Relaxed structures: In5AlP4Sb2

In In5AlP4Sb2, every Sb atom was replaced by As or Bi. Each began in the structure of In5AlP4Sb2, and the atoms and the lattice relaxed within its symmetry.

In5AlP4Sb2 (P3m1), relaxed in r2SCAN+D4 (our DFT code):
{"group": "P3m1", "cell": {"a": 4.255, "c": 21.011}, "sites": [["Al", "1b", "1/3", "2/3", 0.6581], ["In", "1a", 0, 0, 0.5059], ["In", "1a", 0, 0, 0.9983], ["In", "1b", "1/3", "2/3", 0.1869], ["In", "1c", "2/3", "1/3", 0.3459], ["In", "1c", "2/3", "1/3", 0.8086], ["P", "1a", 0, 0, 0.6282], ["P", "1b", "1/3", "2/3", 0.3075], ["P", "1b", "1/3", "2/3", 0.7702], ["P", "1c", "2/3", "1/3", 0.4674], ["Sb", "1a", 0, 0, 0.1307], ["Sb", "1c", "2/3", "1/3", 0.9423]]}

In5AlP4Sb2 (P3m1), relaxed in LDA (CP2K):
{"group": "P3m1", "cell": {"a": 4.222, "c": 20.807}, "sites": [["Al", "1b", "1/3", "2/3", 0.6575], ["In", "1a", 0, 0, 0.5059], ["In", "1a", 0, 0, 0.9982], ["In", "1b", "1/3", "2/3", 0.1869], ["In", "1c", "2/3", "1/3", 0.346], ["In", "1c", "2/3", "1/3", 0.8083], ["P", "1a", 0, 0, 0.6285], ["P", "1b", "1/3", "2/3", 0.3077], ["P", "1b", "1/3", "2/3", 0.7703], ["P", "1c", "2/3", "1/3", 0.4676], ["Sb", "1a", 0, 0, 0.1308], ["Sb", "1c", "2/3", "1/3", 0.9423]]}

In5AlP4As2 (P3m1), relaxed in r2SCAN+D4 (our DFT code):
{"group": "P3m1", "cell": {"a": 4.156, "c": 20.417}, "sites": [["Al", "1b", "1/3", "2/3", 0.6641], ["As", "1a", 0, 0, 0.1255], ["As", "1c", "2/3", "1/3", 0.9498], ["In", "1a", 0, 0, 0.5063], ["In", "1a", 0, 0, 0.9972], ["In", "1b", "1/3", "2/3", 0.1729], ["In", "1c", "2/3", "1/3", 0.3394], ["In", "1c", "2/3", "1/3", 0.8214], ["P", "1a", 0, 0, 0.632], ["P", "1b", "1/3", "2/3", 0.2975], ["P", "1b", "1/3", "2/3", 0.7795], ["P", "1c", "2/3", "1/3", 0.4642]]}

In5AlP4As2 (P3m1), relaxed in LDA (CP2K):
{"group": "P3m1", "cell": {"a": 4.127, "c": 20.261}, "sites": [["Al", "1b", "1/3", "2/3", 0.6637], ["As", "1a", 0, 0, 0.1256], ["As", "1c", "2/3", "1/3", 0.9498], ["In", "1a", 0, 0, 0.5063], ["In", "1a", 0, 0, 0.9972], ["In", "1b", "1/3", "2/3", 0.1732], ["In", "1c", "2/3", "1/3", 0.3396], ["In", "1c", "2/3", "1/3", 0.8212], ["P", "1a", 0, 0, 0.6319], ["P", "1b", "1/3", "2/3", 0.2978], ["P", "1b", "1/3", "2/3", 0.7793], ["P", "1c", "2/3", "1/3", 0.4643]]}

In5AlP4Bi2 (P3m1), unstable to distortion according to a learned potential, relaxed in r2SCAN+D4 (our DFT code):
{"group": "P3m1", "cell": {"a": 4.282, "c": 21.372}, "sites": [["Al", "1b", "1/3", "2/3", 0.655], ["Bi", "1a", 0, 0, 0.1325], ["Bi", "1c", "2/3", "1/3", 0.9379], ["In", "1a", 0, 0, 0.5062], ["In", "1a", 0, 0, 0.9988], ["In", "1b", "1/3", "2/3", 0.194], ["In", "1c", "2/3", "1/3", 0.3496], ["In", "1c", "2/3", "1/3", 0.8021], ["P", "1a", 0, 0, 0.6266], ["P", "1b", "1/3", "2/3", 0.3124], ["P", "1b", "1/3", "2/3", 0.7656], ["P", "1c", "2/3", "1/3", 0.4691]]}

In5AlP4Bi2 (P3m1), unstable to distortion according to a learned potential, relaxed in LDA (CP2K):
{"group": "P3m1", "cell": {"a": 4.243, "c": 21.178}, "sites": [["Al", "1b", "1/3", "2/3", 0.6547], ["Bi", "1a", 0, 0, 0.1324], ["Bi", "1c", "2/3", "1/3", 0.9382], ["In", "1a", 0, 0, 0.5062], ["In", "1a", 0, 0, 0.9989], ["In", "1b", "1/3", "2/3", 0.1939], ["In", "1c", "2/3", "1/3", 0.3495], ["In", "1c", "2/3", "1/3", 0.8022], ["P", "1a", 0, 0, 0.6268], ["P", "1b", "1/3", "2/3", 0.3123], ["P", "1b", "1/3", "2/3", 0.7658], ["P", "1c", "2/3", "1/3", 0.4691]]}

In5AlP4As2 (P3m1), held on the lattice of In5AlP4Sb2, relaxed in r2SCAN (our DFT code):
{"group": "P3m1", "cell": {"a": 4.271, "c": 21.09}, "sites": [["Al", "1b", "1/3", "2/3", 0.6651], ["As", "1a", 0, 0, 0.1257], ["As", "1c", "2/3", "1/3", 0.9502], ["In", "1a", 0, 0, 0.506], ["In", "1a", 0, 0, 0.9972], ["In", "1b", "1/3", "2/3", 0.1728], ["In", "1c", "2/3", "1/3", 0.3393], ["In", "1c", "2/3", "1/3", 0.8216], ["P", "1a", 0, 0, 0.6313], ["P", "1b", "1/3", "2/3", 0.2972], ["P", "1b", "1/3", "2/3", 0.7796], ["P", "1c", "2/3", "1/3", 0.4638]]}

In5AlP4As2 (P3m1), held on the lattice of In5AlP4Sb2, relaxed in PBEsol (our DFT code):
{"group": "P3m1", "cell": {"a": 4.252, "c": 20.967}, "sites": [["Al", "1b", "1/3", "2/3", 0.6645], ["As", "1a", 0, 0, 0.1258], ["As", "1c", "2/3", "1/3", 0.9501], ["In", "1a", 0, 0, 0.506], ["In", "1a", 0, 0, 0.9972], ["In", "1b", "1/3", "2/3", 0.1732], ["In", "1c", "2/3", "1/3", 0.3395], ["In", "1c", "2/3", "1/3", 0.8213], ["P", "1a", 0, 0, 0.6312], ["P", "1b", "1/3", "2/3", 0.2975], ["P", "1b", "1/3", "2/3", 0.7796], ["P", "1c", "2/3", "1/3", 0.4639]]}

In5AlP4As2 (P3m1), held on the lattice of In5AlP4Sb2, relaxed in r2SCAN+D4 (our DFT code):
{"group": "P3m1", "cell": {"a": 4.256, "c": 21.015}, "sites": [["Al", "1b", "1/3", "2/3", 0.665], ["As", "1a", 0, 0, 0.1257], ["As", "1c", "2/3", "1/3", 0.9502], ["In", "1a", 0, 0, 0.5061], ["In", "1a", 0, 0, 0.9972], ["In", "1b", "1/3", "2/3", 0.1728], ["In", "1c", "2/3", "1/3", 0.3393], ["In", "1c", "2/3", "1/3", 0.8216], ["P", "1a", 0, 0, 0.6314], ["P", "1b", "1/3", "2/3", 0.2972], ["P", "1b", "1/3", "2/3", 0.7796], ["P", "1c", "2/3", "1/3", 0.4639]]}

In5AlP4As2 (P3m1), held on the lattice of In5AlP4Sb2, relaxed in LDA (CP2K):
{"group": "P3m1", "cell": {"a": 4.225, "c": 20.797}, "sites": [["Al", "1b", "1/3", "2/3", 0.6645], ["As", "1a", 0, 0, 0.1259], ["As", "1c", "2/3", "1/3", 0.9502], ["In", "1a", 0, 0, 0.5059], ["In", "1a", 0, 0, 0.9972], ["In", "1b", "1/3", "2/3", 0.1731], ["In", "1c", "2/3", "1/3", 0.3394], ["In", "1c", "2/3", "1/3", 0.8214], ["P", "1a", 0, 0, 0.6313], ["P", "1b", "1/3", "2/3", 0.2975], ["P", "1b", "1/3", "2/3", 0.7796], ["P", "1c", "2/3", "1/3", 0.4639]]}
